Relaxed structures: BaCaSbBr

In BaCaSbBr, every Sb atom was replaced by P, As or Bi. Each began in the structure of BaCaSbBr, and the atoms and the lattice relaxed within its symmetry.

BaCaSbBr (R-3m), relaxed in LDA (SIESTA):
{"group": "R-3m", "cell": {"a": 5.115, "c": 37.476}, "sites": [["Ba", "6c", 0, 0, 0.1078], ["Br", "6c", 0, 0, 0.1951], ["Ca", "6c", 0, 0, 0.3033], ["Sb", "6c", 0, 0, 0.3873]]}

BaCaPBr (R-3m), relaxed in LDA (SIESTA):
{"group": "R-3m", "cell": {"a": 4.813, "c": 36.934}, "sites": [["Ba", "6c", 0, 0, 0.101], ["Br", "6c", 0, 0, 0.1949], ["Ca", "6c", 0, 0, 0.3048], ["P", "6c", 0, 0, 0.3827]]}

BaCaAsBr (R-3m), relaxed in LDA (SIESTA):
{"group": "R-3m", "cell": {"a": 4.898, "c": 36.984}, "sites": [["As", "6c", 0, 0, 0.384], ["Ba", "6c", 0, 0, 0.1031], ["Br", "6c", 0, 0, 0.1948], ["Ca", "6c", 0, 0, 0.3043]]}

BaCaBiBr (R-3m), relaxed in LDA (SIESTA):
{"group": "R-3m", "cell": {"a": 5.168, "c": 37.754}, "sites": [["Ba", "6c", 0, 0, 0.1089], ["Bi", "6c", 0, 0, 0.3882], ["Br", "6c", 0, 0, 0.1951], ["Ca", "6c", 0, 0, 0.3033]]}

BaCaAsBr (R-3m), held on the lattice of BaCaSbBr, relaxed in r2SCAN (VASP):
{"group": "R-3m", "cell": {"a": 5.25, "c": 39.011}, "sites": [["As", "6c", 0, 0, 0.3819], ["Ba", "6c", 0, 0, 0.101], ["Br", "6c", 0, 0, 0.1995], ["Ca", "6c", 0, 0, 0.3049]]}

BaCaAsBr (R-3m), held on the lattice of BaCaSbBr, relaxed in PBEsol (VASP):
{"group": "R-3m", "cell": {"a": 5.195, "c": 38.11}, "sites": [["As", "6c", 0, 0, 0.3827], ["Ba", "6c", 0, 0, 0.1018], ["Br", "6c", 0, 0, 0.1991], ["Ca", "6c", 0, 0, 0.3043]]}

BaCaAsBr (R-3m), held on the lattice of BaCaSbBr, relaxed in LDA (SIESTA):
{"group": "R-3m", "cell": {"a": 5.114, "c": 37.476}, "sites": [["As", "6c", 0, 0, 0.3836], ["Ba", "6c", 0, 0, 0.1035], ["Br", "6c", 0, 0, 0.1964], ["Ca", "6c", 0, 0, 0.3042]]}
